Relaxed structures: LaRu2Ga3

In LaRu2Ga3, one Ga atom in 18 was replaced by Si, Zn or Ge. All runs used one cell of 36 atoms, in which the atoms and the lattice relaxed.

LaRu2Ga3 (P6/mmm), relaxed in PBEsol:
{"group": "P6/mmm", "cell": {"a": 5.455, "c": 4.067}, "sites": [["Ga", "3g", 0, 0.5, 0.5], ["La", "1a", 0, 0, 0], ["Ru", "2c", "1/3", "2/3", 0]]}

LaRu2Ga3 (P6/mmm), relaxed in HSE06:
{"group": "P6/mmm", "cell": {"a": 5.567, "c": 3.996}, "sites": [["Ga", "3g", 0, 0.5, 0.5], ["La", "1a", 0, 0, 0], ["Ru", "2c", "1/3", "2/3", 0]]}

Si substituting for Ga in LaRu2Ga3 (P6/mmm), 1 in 18, relaxed in r2SCAN:
{"group": "C2/m", "cell": {"a": 16.593, "b": 9.553, "c": 9.799, "beta": 124.31}, "sites": [["Ga", "2c", 0, 0, 0.5], ["Ga", "4e", 0.25, 0.25, 0], ["Ga", "4f", 0.25, 0.25, 0.5], ["Ga", "4i", 0.1666, 0, 0.0006], ["Ga", "4i", 0.1677, 0.5, 0.4999], ["Ga", "8j", 0.0831, 0.2507, 0.4973], ["Ga", "8j", 0.0841, 0.2509, 0.0002], ["La", "4i", 0.0829, 0, 0.2493], ["La", "4i", 0.0854, 0.5, 0.7495], ["La", "4i", 0.2476, 0, 0.7491], ["Ru", "8j", 0.0802, 0.3451, 0.2408], ["Ru", "8j", 0.0826, 0.1679, 0.7497], ["Ru", "8j", 0.25, 0.1685, 0.2519], ["Si", "2b", 0, 0.5, 0]]}

Si substituting for Ga in LaRu2Ga3 (P6/mmm), 1 in 18, relaxed in PBEsol:
{"group": "C2/m", "cell": {"a": 16.395, "b": 9.444, "c": 9.77, "beta": 123.97}, "sites": [["Ga", "2c", 0, 0, 0.5], ["Ga", "4e", 0.25, 0.25, 0], ["Ga", "4f", 0.25, 0.25, 0.5], ["Ga", "4i", 0.1666, 0, 0.0006], ["Ga", "4i", 0.1678, 0.5, 0.5007], ["Ga", "8j", 0.0831, 0.2506, 0.4977], ["Ga", "8j", 0.0839, 0.2512, 0.9999], ["La", "4i", 0.0828, 0, 0.2487], ["La", "4i", 0.085, 0.5, 0.75], ["La", "4i", 0.2483, 0, 0.7498], ["Ru", "8j", 0.0809, 0.3437, 0.2425], ["Ru", "8j", 0.0827, 0.1676, 0.7497], ["Ru", "8j", 0.2498, 0.1685, 0.2513], ["Si", "2b", 0, 0.5, 0]]}

Si substituting for Ga in LaRu2Ga3 (P6/mmm), 1 in 18, relaxed in HSE06:
{"group": "C2/m", "cell": {"a": 16.738, "b": 9.638, "c": 9.717, "beta": 124.99}, "sites": [["Ga", "2c", 0, 0, 0.5], ["Ga", "4e", 0.25, 0.25, 0], ["Ga", "4f", 0.25, 0.25, 0.5], ["Ga", "4i", 0.1668, 0, 0.0008], ["Ga", "4i", 0.167, 0.5, 0.498], ["Ga", "8j", 0.0828, 0.2514, 0.4965], ["Ga", "8j", 0.0847, 0.2501, 0.0003], ["La", "4i", 0.0828, 0, 0.2492], ["La", "4i", 0.086, 0.5, 0.75], ["La", "4i", 0.2471, 0, 0.7494], ["Ru", "8j", 0.0792, 0.346, 0.2376], ["Ru", "8j", 0.0823, 0.1674, 0.7493], ["Ru", "8j", 0.2494, 0.332, 0.7461], ["Si", "2b", 0, 0.5, 0]]}

Zn substituting for Ga in LaRu2Ga3 (P6/mmm), 1 in 18, relaxed in r2SCAN:
{"group": "C2/m", "cell": {"a": 16.532, "b": 9.538, "c": 9.829, "beta": 124.09}, "sites": [["Ga", "2c", 0, 0, 0.5], ["Ga", "4e", 0.25, 0.25, 0], ["Ga", "4f", 0.25, 0.25, 0.5], ["Ga", "4i", 0.1659, 0.5, 0.4989], ["Ga", "4i", 0.1664, 0, 0.9997], ["Ga", "8j", 0.083, 0.2526, 0.0003], ["Ga", "8j", 0.0835, 0.2498, 0.5012], ["La", "4i", 0.0824, 0.5, 0.7504], ["La", "4i", 0.0835, 0, 0.2501], ["La", "4i", 0.2487, 0.5, 0.2494], ["Ru", "8j", 0.0836, 0.1662, 0.7505], ["Ru", "8j", 0.0839, 0.3284, 0.2523], ["Ru", "8j", 0.25, 0.3344, 0.7506], ["Zn", "2b", 0, 0.5, 0]]}

Zn substituting for Ga in LaRu2Ga3 (P6/mmm), 1 in 18, relaxed in PBEsol:
{"group": "C2/m", "cell": {"a": 16.355, "b": 9.429, "c": 9.799, "beta": 123.8}, "sites": [["Ga", "2c", 0, 0, 0.5], ["Ga", "4e", 0.25, 0.25, 0], ["Ga", "4f", 0.25, 0.25, 0.5], ["Ga", "4i", 0.166, 0.5, 0.499], ["Ga", "4i", 0.1661, 0, 0.9997], ["Ga", "8j", 0.083, 0.2531, 0.0003], ["Ga", "8j", 0.0835, 0.2499, 0.5011], ["La", "4i", 0.0826, 0.5, 0.7506], ["La", "4i", 0.0834, 0, 0.2499], ["La", "4i", 0.2489, 0.5, 0.2494], ["Ru", "8j", 0.0835, 0.1665, 0.7504], ["Ru", "8j", 0.0839, 0.3291, 0.2521], ["Ru", "8j", 0.25, 0.1658, 0.2495], ["Zn", "2b", 0, 0.5, 0]]}

Zn substituting for Ga in LaRu2Ga3 (P6/mmm), 1 in 18, relaxed in HSE06:
{"group": "C2/m", "cell": {"a": 16.707, "b": 9.634, "c": 9.74, "beta": 124.86}, "sites": [["Ga", "2c", 0, 0, 0.5], ["Ga", "4e", 0.25, 0.25, 0], ["Ga", "4f", 0.25, 0.25, 0.5], ["Ga", "4i", 0.1656, 0.5, 0.498], ["Ga", "4i", 0.1666, 0, 0.0001], ["Ga", "8j", 0.0831, 0.2514, 0.0005], ["Ga", "8j", 0.0834, 0.2495, 0.5013], ["La", "4i", 0.0825, 0.5, 0.7502], ["La", "4i", 0.0839, 0, 0.2505], ["La", "4i", 0.2484, 0.5, 0.2491], ["Ru", "8j", 0.0836, 0.1662, 0.7505], ["Ru", "8j", 0.0839, 0.3266, 0.2528], ["Ru", "8j", 0.2498, 0.334, 0.7505], ["Zn", "2b", 0, 0.5, 0]]}

Ge substituting for Ga in LaRu2Ga3 (P6/mmm), 1 in 18, relaxed in r2SCAN:
{"group": "C2/m", "cell": {"a": 16.561, "b": 9.574, "c": 9.814, "beta": 124.22}, "sites": [["Ga", "2b", 0, 0.5, 0], ["Ga", "4e", 0.25, 0.25, 0], ["Ga", "4f", 0.25, 0.25, 0.5], ["Ga", "4i", 0.1668, 0.5, 0.4997], ["Ga", "4i", 0.1673, 0, 0.001], ["Ga", "8j", 0.0834, 0.2497, 0.9989], ["Ga", "8j", 0.0834, 0.253, 0.4997], ["Ge", "2c", 0, 0, 0.5], ["La", "4i", 0.0834, 0.5, 0.7504], ["La", "4i", 0.0839, 0, 0.2503], ["La", "4i", 0.2496, 0.5, 0.2503], ["Ru", "8j", 0.0827, 0.1623, 0.7476], ["Ru", "8j", 0.0833, 0.3329, 0.2495], ["Ru", "8j", 0.2499, 0.1669, 0.2497]]}

Ge substituting for Ga in LaRu2Ga3 (P6/mmm), 1 in 18, relaxed in PBEsol:
{"group": "C2/m", "cell": {"a": 16.369, "b": 9.464, "c": 9.787, "beta": 123.88}, "sites": [["Ga", "2b", 0, 0.5, 0], ["Ga", "4e", 0.25, 0.25, 0], ["Ga", "4f", 0.25, 0.25, 0.5], ["Ga", "4i", 0.1669, 0.5, 0.4998], ["Ga", "4i", 0.1673, 0, 0.0011], ["Ga", "8j", 0.0834, 0.2498, 0.9991], ["Ga", "8j", 0.0834, 0.2528, 0.4997], ["Ge", "2c", 0, 0, 0.5], ["La", "4i", 0.0834, 0.5, 0.7504], ["La", "4i", 0.0837, 0, 0.2501], ["La", "4i", 0.2496, 0.5, 0.2502], ["Ru", "8j", 0.0828, 0.1628, 0.748], ["Ru", "8j", 0.0834, 0.333, 0.2497], ["Ru", "8j", 0.25, 0.333, 0.7501]]}

Ge substituting for Ga in LaRu2Ga3 (P6/mmm), 1 in 18, relaxed in HSE06:
{"group": "C2/m", "cell": {"a": 16.696, "b": 9.66, "c": 9.73, "beta": 124.87}, "sites": [["Ga", "2b", 0, 0.5, 0], ["Ga", "4e", 0.25, 0.25, 0], ["Ga", "4f", 0.25, 0.25, 0.5], ["Ga", "4i", 0.1669, 0.5, 0.4998], ["Ga", "4i", 0.1671, 0, 0.9999], ["Ga", "8j", 0.0832, 0.2496, 0.9984], ["Ga", "8j", 0.0838, 0.2527, 0.4999], ["Ge", "2c", 0, 0, 0.5], ["La", "4i", 0.0832, 0.5, 0.7502], ["La", "4i", 0.0843, 0, 0.2498], ["La", "4i", 0.249, 0.5, 0.2502], ["Ru", "8j", 0.0819, 0.1605, 0.7456], ["Ru", "8j", 0.0831, 0.3336, 0.2493], ["Ru", "8j", 0.2497, 0.1661, 0.2488]]}
